Relaxed structures: Hf3Pd

In Hf3Pd, every Pd atom was replaced by Cu, Zn or Ag. Each began in the structure of Hf3Pd, and the atoms and the lattice relaxed within its symmetry.

Hf3Pd (P4/mmm), relaxed in PBEsol (our DFT code):
{"group": "P4/mmm", "cell": {"a": 3.212, "c": 7.512}, "sites": [["Hf", "1a", 0, 0, 0], ["Hf", "2h", 0.5, 0.5, 0.2716], ["Pd", "1b", 0, 0, 0.5]]}

Hf3Pd (P4/mmm), relaxed in optPBE-vdW (VASP):
{"group": "P4/mmm", "cell": {"a": 3.244, "c": 7.677}, "sites": [["Hf", "1a", 0, 0, 0], ["Hf", "2h", 0.5, 0.5, 0.2708], ["Pd", "1b", 0, 0, 0.5]]}

Hf3Pd (P4/mmm), relaxed in LDA (VASP):
{"group": "P4/mmm", "cell": {"a": 3.188, "c": 7.38}, "sites": [["Hf", "1a", 0, 0, 0], ["Hf", "2h", 0.5, 0.5, 0.2714], ["Pd", "1b", 0, 0, 0.5]]}

Hf3Pd (P4/mmm), relaxed in LAK (VASP):
{"group": "P4/mmm", "cell": {"a": 3.272, "c": 7.819}, "sites": [["Hf", "1a", 0, 0, 0], ["Hf", "2h", 0.5, 0.5, 0.2724], ["Pd", "1b", 0, 0, 0.5]]}

Hf3Pd (P4/mmm), relaxed in HSE12s (our DFT code):
{"group": "P4/mmm", "cell": {"a": 3.241, "c": 7.743}, "sites": [["Hf", "1a", 0, 0, 0], ["Hf", "2h", 0.5, 0.5, 0.2745], ["Pd", "1b", 0, 0, 0.5]]}

Hf3Pd (P4/mmm), relaxed in HSE06 (our DFT code):
{"group": "P4/mmm", "cell": {"a": 3.243, "c": 7.694}, "sites": [["Hf", "1a", 0, 0, 0], ["Hf", "2h", 0.5, 0.5, 0.2741], ["Pd", "1b", 0, 0, 0.5]]}

Hf3Cu (P4/mmm), relaxed in optPBE-vdW (VASP):
{"group": "P4/mmm", "cell": {"a": 3.162, "c": 7.881}, "sites": [["Cu", "1b", 0, 0, 0.5], ["Hf", "1a", 0, 0, 0], ["Hf", "2h", 0.5, 0.5, 0.2763]]}

Hf3Cu (P4/mmm), relaxed in LDA (VASP):
{"group": "P4/mmm", "cell": {"a": 3.08, "c": 7.677}, "sites": [["Cu", "1b", 0, 0, 0.5], ["Hf", "1a", 0, 0, 0], ["Hf", "2h", 0.5, 0.5, 0.2773]]}

Hf3Cu (P4/mmm), relaxed in LAK (VASP):
{"group": "P4/mmm", "cell": {"a": 3.199, "c": 7.964}, "sites": [["Cu", "1b", 0, 0, 0.5], ["Hf", "1a", 0, 0, 0], ["Hf", "2h", 0.5, 0.5, 0.2788]]}

Hf3Zn (P4/mmm), relaxed in PBEsol (our DFT code):
{"group": "P4/mmm", "cell": {"a": 3.144, "c": 7.931}, "sites": [["Hf", "1a", 0, 0, 0], ["Hf", "2h", 0.5, 0.5, 0.2706], ["Zn", "1b", 0, 0, 0.5]]}

Hf3Zn (P4/mmm), relaxed in optPBE-vdW (VASP):
{"group": "P4/mmm", "cell": {"a": 3.186, "c": 8.068}, "sites": [["Hf", "1a", 0, 0, 0], ["Hf", "2h", 0.5, 0.5, 0.2693], ["Zn", "1b", 0, 0, 0.5]]}

Hf3Zn (P4/mmm), relaxed in LDA (VASP):
{"group": "P4/mmm", "cell": {"a": 3.116, "c": 7.789}, "sites": [["Hf", "1a", 0, 0, 0], ["Hf", "2h", 0.5, 0.5, 0.2704], ["Zn", "1b", 0, 0, 0.5]]}

Hf3Zn (P4/mmm), relaxed in LAK (VASP):
{"group": "P4/mmm", "cell": {"a": 3.242, "c": 8.017}, "sites": [["Hf", "1a", 0, 0, 0], ["Hf", "2h", 0.5, 0.5, 0.273], ["Zn", "1b", 0, 0, 0.5]]}

Hf3Zn (P4/mmm), relaxed in HSE06 (our DFT code):
{"group": "P4/mmm", "cell": {"a": 3.198, "c": 8.065}, "sites": [["Hf", "1a", 0, 0, 0], ["Hf", "2h", 0.5, 0.5, 0.2718], ["Zn", "1b", 0, 0, 0.5]]}

Hf3Ag (P4/mmm), relaxed in PBEsol (our DFT code):
{"group": "P4/mmm", "cell": {"a": 3.126, "c": 8.253}, "sites": [["Ag", "1b", 0, 0, 0.5], ["Hf", "1a", 0, 0, 0], ["Hf", "2h", 0.5, 0.5, 0.2584]]}

Hf3Ag (P4/mmm), relaxed in optPBE-vdW (VASP):
{"group": "P4/mmm", "cell": {"a": 3.171, "c": 8.381}, "sites": [["Ag", "1b", 0, 0, 0.5], ["Hf", "1a", 0, 0, 0], ["Hf", "2h", 0.5, 0.5, 0.2567]]}

Hf3Ag (P4/mmm), relaxed in LDA (VASP):
{"group": "P4/mmm", "cell": {"a": 3.091, "c": 8.149}, "sites": [["Ag", "1b", 0, 0, 0.5], ["Hf", "1a", 0, 0, 0], ["Hf", "2h", 0.5, 0.5, 0.2584]]}

Hf3Ag (P4/mmm), relaxed in LAK (VASP):
{"group": "P4/mmm", "cell": {"a": 3.208, "c": 8.539}, "sites": [["Ag", "1b", 0, 0, 0.5], ["Hf", "1a", 0, 0, 0], ["Hf", "2h", 0.5, 0.5, 0.2569]]}

Hf3Ag (P4/mmm), relaxed in HSE12s (our DFT code):
{"group": "P4/mmm", "cell": {"a": 3.194, "c": 8.403}, "sites": [["Ag", "1b", 0, 0, 0.5], ["Hf", "1a", 0, 0, 0], ["Hf", "2h", 0.5, 0.5, 0.2592]]}

Hf3Ag (P4/mmm), relaxed in HSE06 (our DFT code):
{"group": "P4/mmm", "cell": {"a": 3.185, "c": 8.389}, "sites": [["Ag", "1b", 0, 0, 0.5], ["Hf", "1a", 0, 0, 0], ["Hf", "2h", 0.5, 0.5, 0.2595]]}

Hf3Cu (P4/mmm), held on the lattice of Hf3Pd, relaxed in r2SCAN (our DFT code):
{"group": "P4/mmm", "cell": {"a": 3.235, "c": 7.615}, "sites": [["Cu", "1b", 0, 0, 0.5], ["Hf", "1a", 0, 0, 0], ["Hf", "2h", 0.5, 0.5, 0.2798]]}

Hf3Cu (P4/mmm), held on the lattice of Hf3Pd, relaxed in PBEsol (our DFT code):
{"group": "P4/mmm", "cell": {"a": 3.213, "c": 7.512}, "sites": [["Cu", "1b", 0, 0, 0.5], ["Hf", "1a", 0, 0, 0], ["Hf", "2h", 0.5, 0.5, 0.2788]]}

Hf3Cu (P4/mmm), held on the lattice of Hf3Pd, relaxed in optPBE-vdW (VASP):
{"group": "P4/mmm", "cell": {"a": 3.244, "c": 7.676}, "sites": [["Cu", "1b", 0, 0, 0.5], ["Hf", "1a", 0, 0, 0], ["Hf", "2h", 0.5, 0.5, 0.2772]]}

Hf3Cu (P4/mmm), held on the lattice of Hf3Pd, relaxed in LDA (VASP):
{"group": "P4/mmm", "cell": {"a": 3.188, "c": 7.379}, "sites": [["Cu", "1b", 0, 0, 0.5], ["Hf", "1a", 0, 0, 0], ["Hf", "2h", 0.5, 0.5, 0.2788]]}

Hf3Cu (P4/mmm), held on the lattice of Hf3Pd, relaxed in LAK (VASP):
{"group": "P4/mmm", "cell": {"a": 3.272, "c": 7.819}, "sites": [["Cu", "1b", 0, 0, 0.5], ["Hf", "1a", 0, 0, 0], ["Hf", "2h", 0.5, 0.5, 0.279]]}

Hf3Cu (P4/mmm), held on the lattice of Hf3Pd, relaxed in HSE06 (our DFT code):
{"group": "P4/mmm", "cell": {"a": 3.243, "c": 7.692}, "sites": [["Cu", "1b", 0, 0, 0.5], ["Hf", "1a", 0, 0, 0], ["Hf", "2h", 0.5, 0.5, 0.2787]]}
